Relaxed structures: Ta5Nb6Pd

One point defect at a time was put into Ta5Nb6Pd: Nb vacancy (next to 1 Pd and 7 Ta); Ta vacancy (site 2 of 3). The perfect cell has 24 atoms. Its lattice was held, and the atoms relaxed.

Ta5Nb6Pd (Immm), relaxed in r2SCAN+D3(BJ):
{"group": "Immm", "cell": {"a": 4.687, "b": 6.522, "c": 13.701}, "sites": [["Nb", "4h", 0, 0.2511, 0.5], ["Nb", "8l", 0, 0.2485, 0.1671], ["Pd", "2d", 0, 0.5, 0], ["Ta", "2a", 0, 0, 0], ["Ta", "4i", 0, 0, 0.3321], ["Ta", "4j", 0, 0.5, 0.3348]]}

A neutral Nb vacancy (next to 1 Pd and 7 Ta) in Ta5Nb6Pd (Immm), 24-atom cell, relaxed in r2SCAN:
23
Lattice="-2.3563 -3.2792 -6.8861 2.3563 3.2792 -6.8861 4.7126 -6.5584 0" pbc="T T T"
Nb 0.008 -1.7 -11.511
Ta 2.432 -3.326 -11.423
Ta 4.725 -6.499 -9.355
Ta 4.729 -3.346 -9.194
Ta -0.015 -3.249 -9.161
Nb 2.354 -1.665 -9.208
Nb 2.297 -4.929 -9.097
Pd 2.353 -6.579 -6.854
Nb 4.731 -4.914 -6.89
Ta 2.359 -3.262 -6.855
Nb -0.011 -1.601 -6.92
Nb 4.71 -1.639 -6.901
Pd 2.356 -0.027 -6.909
Ta 2.345 -9.755 -6.815
Nb -0.019 -4.887 -6.847
Ta 4.646 -6.591 -4.559
Nb 2.355 -4.902 -4.605
Ta -0.052 -3.251 -4.608
Ta 4.773 -3.267 -4.615
Nb 2.361 -1.638 -4.581
Nb 4.718 -4.931 -2.305
Ta 2.347 -3.311 -2.311
Nb 0.049 -1.618 -2.271

A neutral Nb vacancy (next to 1 Pd and 7 Ta) in Ta5Nb6Pd (Immm), 24-atom cell, relaxed in PBEsol (doubtful: it relaxed to a cell whose proportions differ from the given one's by over 8%):
23
Lattice="-2.3272 -3.2529 -6.8591 2.3272 3.2529 -6.8591 4.6544 -6.5058 0" pbc="T T T"
Nb 0.008 -1.668 -11.451
Ta 2.395 -3.29 -11.396
Ta 4.665 -6.469 -9.263
Ta 4.666 -3.312 -9.166
Nb 2.327 -1.645 -9.165
Nb 2.276 -4.887 -9.076
Ta -0.012 -3.229 -9.129
Nb 4.672 -4.874 -6.86
Nb -0.011 -1.603 -6.886
Nb 4.655 -1.63 -6.875
Pd 2.329 -0.021 -6.879
Ta 2.316 -9.69 -6.805
Pd 2.324 -6.529 -6.825
Nb -0.019 -4.851 -6.824
Ta 2.332 -3.244 -6.832
Ta 4.594 -6.531 -4.556
Nb 2.326 -4.863 -4.586
Ta -0.053 -3.219 -4.59
Ta 4.714 -3.237 -4.594
Nb 2.336 -1.624 -4.571
Nb 4.655 -4.891 -2.295
Ta 2.317 -3.281 -2.296
Nb 0.04 -1.602 -2.273

A neutral Nb vacancy (next to 1 Pd and 7 Ta) in Ta5Nb6Pd (Immm), 24-atom cell, relaxed in r2SCAN+D3(BJ):
23
Lattice="-2.3436 -3.2612 -6.8507 2.3436 3.2612 -6.8507 4.6872 -6.5223 0" pbc="T T T"
Ta 4.676 -6.434 -13.621
Nb 0.008 -1.694 -11.454
Ta 2.43 -3.314 -11.369
Ta 4.699 -6.451 -9.32
Ta 4.704 -3.329 -9.152
Nb 2.341 -1.656 -9.161
Nb 2.285 -4.902 -9.05
Ta -0.015 -3.23 -9.114
Nb 4.706 -4.89 -6.856
Nb -0.01 -1.589 -6.886
Nb 4.683 -1.632 -6.864
Pd 2.344 -0.027 -6.873
Pd 2.339 -6.545 -6.814
Nb -0.019 -4.862 -6.811
Ta 2.346 -3.245 -6.819
Nb 2.343 -4.875 -4.579
Ta -0.055 -3.231 -4.584
Ta 4.749 -3.247 -4.589
Nb 2.346 -1.628 -4.557
Ta 4.611 -6.561 -4.54
Nb 4.694 -4.902 -2.291
Ta 2.334 -3.294 -2.294
Nb 0.049 -1.609 -2.258

A neutral Ta vacancy (site 2 of 3) in Ta5Nb6Pd (Immm), 24-atom cell, relaxed in r2SCAN:
23
Lattice="-2.3563 -3.2792 -6.8861 2.3563 3.2792 -6.8861 4.7126 -6.5584 0" pbc="T T T"
Nb 4.709 -4.91 -11.465
Ta 2.356 -3.279 -11.493
Nb 0.003 -1.649 -11.465
Nb 2.277 -4.938 -9.209
Ta 4.714 -3.345 -9.163
Ta -0.002 -3.213 -9.163
Nb 2.436 -1.62 -9.209
Ta 0 0 -9.177
Nb 0.019 -4.978 -6.991
Nb 4.694 -1.58 -6.991
Nb 4.692 -4.884 -6.885
Ta 2.356 -3.279 -6.871
Nb 0.021 -1.675 -6.885
Pd 2.39 -6.542 -6.842
Pd 2.322 -0.017 -6.842
Ta -0.058 -3.29 -4.658
Ta 4.77 -3.268 -4.658
Ta 0 0 -4.568
Nb 2.344 -4.811 -4.454
Nb 2.369 -1.747 -4.454
Nb 4.631 -4.873 -2.307
Nb 0.081 -1.685 -2.307
Ta 0 0 -0.024

A neutral Ta vacancy (site 2 of 3) in Ta5Nb6Pd (Immm), 24-atom cell, relaxed in PBEsol (doubtful: it relaxed to a cell whose proportions differ from the given one's by over 8%):
23
Lattice="-2.3272 -3.2529 -6.8591 2.3272 3.2529 -6.8591 4.6544 -6.5058 0" pbc="T T T"
Ta 2.327 -3.253 -11.457
Nb 4.652 -4.877 -11.413
Nb 0.002 -1.628 -11.413
Nb 2.255 -4.896 -9.169
Nb 2.4 -1.61 -9.169
Ta 4.654 -3.308 -9.132
Ta 0 -3.198 -9.132
Ta 0 0 -9.123
Nb 0.013 -4.938 -6.959
Nb 4.641 -1.568 -6.959
Nb 4.64 -4.833 -6.856
Nb 0.014 -1.673 -6.856
Pd 2.366 -6.491 -6.814
Ta 2.327 -3.253 -6.846
Pd 2.289 -0.015 -6.814
Ta -0.043 -3.265 -4.626
Ta 4.698 -3.24 -4.626
Ta 0 0 -4.565
Nb 2.317 -4.797 -4.462
Nb 2.337 -1.709 -4.462
Nb 4.579 -4.841 -2.298
Nb 0.076 -1.665 -2.298
Ta 0 0 -0.02

A neutral Ta vacancy (site 2 of 3) in Ta5Nb6Pd (Immm), 24-atom cell, relaxed in r2SCAN+D3(BJ):
23
Lattice="-2.3436 -3.2612 -6.8507 2.3436 3.2612 -6.8507 4.6872 -6.5223 0" pbc="T T T"
Nb 4.684 -4.881 -11.404
Ta 2.344 -3.261 -11.438
Nb 0.003 -1.641 -11.404
Nb 2.261 -4.914 -9.16
Nb 2.426 -1.608 -9.16
Ta 4.689 -3.325 -9.117
Ta -0.002 -3.198 -9.117
Ta 0 0 -9.125
Nb 0.018 -4.958 -6.961
Nb 4.669 -1.564 -6.961
Pd 2.379 -6.505 -6.807
Nb 4.668 -4.854 -6.85
Ta 2.344 -3.261 -6.835
Nb 0.02 -1.668 -6.85
Pd 2.308 -0.017 -6.807
Ta -0.058 -3.273 -4.633
Ta 4.746 -3.249 -4.633
Ta 0 0 -4.548
Nb 2.331 -4.783 -4.43
Nb 2.356 -1.739 -4.43
Nb 4.603 -4.843 -2.294
Nb 0.084 -1.68 -2.294
Ta 0 0 -0.023
